Relaxed structures from a DFT study of Rh on Ga's site in Ga2O3 (C2/m)

They can include metastable forms and reference structures, such as a clean host or a free molecule. Learned potentials proposed many of the starting structures, and made any amorphous part.

A periodic cell (Ga31O48Rh), relaxed in DD-RSH-CAM:
80
Lattice="7.5168 1.5199 -5.6385 -6.1282 7.5993 -0.0024 4.7396 7.5993 5.6432" pbc="T T T"
O 3.425 6.07 -5.274
Ga 5.324 3.033 -4.601
Ga 5.326 6.062 -4.599
O 7.235 3.037 -4.271
O 1.105 7.596 -4.271
Ga 8.215 4.556 -3.976
Ga 2.085 6.078 -3.978
Ga 2.078 9.116 -3.969
O 5.014 1.515 -3.439
O 5.008 4.549 -3.438
O 4.999 7.57 -3.445
O 2.503 3.042 -2.203
O 2.498 6.078 -2.195
O 8.651 7.591 -2.186
O 2.504 9.114 -2.193
O 2.51 12.155 -2.197
Ga 5.439 4.559 -1.66
Ga -0.688 6.079 -1.666
Ga 5.438 7.6 -1.67
Ga -0.686 9.12 -1.664
Ga 5.438 10.633 -1.671
O 0.278 4.557 -1.366
O 6.413 6.08 -1.363
O 6.414 9.117 -1.367
O 0.286 10.638 -1.365
O 6.41 12.155 -1.367
O 0.276 7.598 -1.346
Ga 2.176 1.529 -1.053
Ga 2.19 4.559 -1.035
Ga 8.323 6.075 -1.034
Ga 2.195 7.596 -1.03
Ga 8.324 9.117 -1.039
Ga 2.198 10.637 -1.036
O 4.087 4.559 -0.372
O -2.054 6.048 -0.382
O 4.09 7.598 -0.373
O -2.054 9.148 -0.384
O 10.215 9.117 -0.365
O 4.091 10.636 -0.374
O 4.087 13.674 -0.367
O 2.037 3.044 0.365
O 2.048 6.077 0.372
O -4.114 7.596 0.351
O 8.175 7.597 0.376
O 2.049 9.121 0.373
O 8.173 10.635 0.375
O 2.047 12.158 0.371
Rh -2.196 7.6 0.943
Ga 3.939 6.084 1.036
Ga 3.939 9.12 1.036
Ga -2.192 10.651 1.037
Ga 3.938 12.157 1.037
Ga 3.936 15.195 1.039
O -0.277 4.555 1.368
O 5.848 6.08 1.367
O -0.246 7.598 1.414
O 5.847 9.118 1.368
O -0.278 10.64 1.362
O 5.846 12.158 1.367
Ga 0.705 6.069 1.672
Ga 6.825 7.599 1.662
Ga 0.704 9.126 1.672
Ga 6.821 10.639 1.659
Ga 0.696 12.158 1.658
O 3.621 4.566 2.198
O 3.621 7.601 2.196
O -2.519 9.145 2.194
O 3.622 10.639 2.197
O 3.622 13.677 2.201
O 1.117 12.155 3.439
O 1.118 15.198 3.442
O 1.133 9.125 3.453
Ga 4.039 7.597 3.977
Ga 4.039 10.639 3.978
Ga -2.087 12.153 3.976
O 5.013 9.118 4.272
O -1.115 13.675 4.271
Ga 0.802 10.638 4.608
Ga 0.789 13.668 4.588
O 2.697 10.638 5.276

A periodic cell (Ga31O48Rh, charge +2, net moment 2 μB), relaxed in HSE06:
80
Lattice="7.5168 1.5199 -5.6385 -6.1282 7.5993 -0.0024 4.7396 7.5993 5.6432" pbc="T T T"
O 3.439 6.121 -5.276
Ga 5.327 5.994 -4.661
Ga 5.294 3.013 -4.596
O 7.21 3.036 -4.277
O 1.085 7.597 -4.27
Ga 8.207 4.549 -3.981
Ga 2.079 6.078 -3.99
Ga 2.029 9.117 -3.943
O 4.959 4.553 -3.452
O 4.949 1.506 -3.432
O 5.048 7.651 -3.443
O 2.557 3.048 -2.207
O 2.56 6.1 -2.217
O 8.665 7.594 -2.207
O 2.567 9.119 -2.204
O 2.561 12.143 -2.216
Ga 5.422 4.551 -1.68
Ga -0.672 6.08 -1.681
Ga -0.687 9.114 -1.679
Ga 5.455 7.603 -1.57
Ga 5.439 10.632 -1.585
O 0.293 4.562 -1.358
O 6.415 6.071 -1.412
O 6.438 9.12 -1.407
O 0.281 10.633 -1.377
O 6.412 12.158 -1.398
O 0.287 7.601 -1.347
Ga 2.172 1.554 -1.077
Ga 2.209 4.579 -1.065
Ga 8.333 6.064 -1.045
Ga 2.207 7.603 -1.044
Ga 8.346 9.107 -1.039
Ga 2.197 10.641 -1.041
O 4.087 4.562 -0.373
O 10.21 9.119 -0.353
O 4.082 10.63 -0.351
O 4.081 13.672 -0.357
O -2.024 6.096 -0.32
O 4.087 7.603 -0.344
O -2.029 9.105 -0.321
O 8.162 10.648 0.346
O 2.051 3.012 0.371
O 2.04 6.082 0.357
O -4.049 7.605 0.424
O 8.156 7.592 0.361
O 2.034 9.112 0.354
O 2.029 12.151 0.351
Rh -2.195 7.597 1.012
Ga -2.191 10.717 1.004
Ga 3.909 15.185 1.041
Ga 3.927 6.1 1.068
Ga 3.928 9.123 1.07
Ga 3.918 12.16 1.052
O -0.306 7.591 1.345
O -0.305 4.556 1.375
O 5.839 6.089 1.376
O 5.847 9.118 1.373
O -0.305 10.636 1.376
O 5.835 12.159 1.369
Ga 0.694 12.167 1.648
Ga 0.732 6.037 1.663
Ga 6.838 7.603 1.685
Ga 0.726 9.151 1.653
Ga 6.829 10.643 1.656
O 3.576 4.567 2.205
O 3.569 7.607 2.214
O -2.474 9.064 2.191
O 3.578 10.64 2.205
O 3.564 13.677 2.212
O 1.148 9.099 3.42
O 1.157 12.147 3.428
O 1.15 15.194 3.479
Ga 4.027 7.602 3.986
Ga 4.049 10.641 3.969
Ga -2.104 12.161 3.982
O 5.026 9.116 4.281
O -1.112 13.682 4.279
Ga 0.809 10.615 4.566
Ga 0.776 13.637 4.557
O 2.695 10.644 5.255

A periodic cell (Ga31O48Rh, charge +2, net moment 2 μB), relaxed in DD-RSH-CAM:
80
Lattice="7.5168 1.5199 -5.6385 -6.1282 7.5993 -0.0024 4.7396 7.5993 5.6432" pbc="T T T"
O 3.454 6.121 -5.255
Ga 5.345 5.95 -4.728
Ga 5.302 3.001 -4.604
O 7.214 3.043 -4.288
O 1.088 7.596 -4.278
Ga 8.197 4.558 -3.98
Ga 2.068 6.076 -3.992
Ga 2.025 9.121 -3.962
O 5.007 4.551 -3.472
O 4.986 1.502 -3.436
O 5.096 7.663 -3.387
O 2.508 3.048 -2.2
O 2.524 6.106 -2.213
O 8.643 7.584 -2.198
O 2.535 9.106 -2.211
O 2.514 12.142 -2.211
Ga 5.43 4.546 -1.693
Ga -0.683 6.081 -1.675
Ga -0.687 9.11 -1.677
Ga 5.443 10.63 -1.599
O 6.423 6.059 -1.392
Ga 5.502 7.592 -1.424
O 6.439 9.121 -1.393
O 0.274 10.629 -1.379
O 6.404 12.154 -1.393
O 0.28 4.565 -1.349
O 0.269 7.598 -1.338
Ga 2.161 1.548 -1.055
Ga 2.196 4.584 -1.063
Ga 8.344 6.058 -1.034
Ga 2.182 7.605 -1.039
Ga 8.353 9.11 -1.044
Ga 2.189 10.635 -1.041
O 4.085 4.558 -0.391
O 10.206 9.117 -0.361
O 4.082 10.622 -0.368
O 4.084 13.665 -0.366
O -2.036 6.09 -0.323
O 4.069 7.599 -0.327
O -2.045 9.111 -0.338
O 2.047 3.027 0.383
O 2.046 6.076 0.366
O -4.066 7.612 0.408
O 8.164 7.59 0.369
O 2.038 9.119 0.354
O 8.171 10.646 0.354
O 2.041 12.15 0.362
Rh -2.19 7.63 0.985
Ga -2.187 10.723 0.984
Ga 3.93 12.16 1.04
Ga 3.919 15.182 1.039
Ga 3.926 6.101 1.077
Ga 3.926 9.128 1.07
O -0.32 4.576 1.384
O 5.844 6.098 1.361
O -0.288 7.593 1.366
O 5.854 9.112 1.355
O -0.299 10.643 1.361
O 5.846 12.154 1.359
Ga 0.71 9.146 1.643
Ga 0.689 12.17 1.646
Ga 0.73 6.056 1.667
Ga 6.843 7.603 1.692
Ga 6.829 10.637 1.654
O 3.614 4.57 2.198
O 3.596 7.611 2.217
O -2.459 9.065 2.171
O 3.614 10.644 2.194
O 3.607 13.672 2.207
O 1.113 9.104 3.417
O 1.109 12.156 3.436
O 1.123 15.198 3.478
Ga 4.033 7.601 3.989
Ga 4.066 10.638 3.956
Ga -2.095 12.16 3.978
O 5.019 9.115 4.28
O -1.119 13.68 4.285
Ga 0.795 10.615 4.558
Ga 0.77 13.657 4.577
O 2.691 10.631 5.223
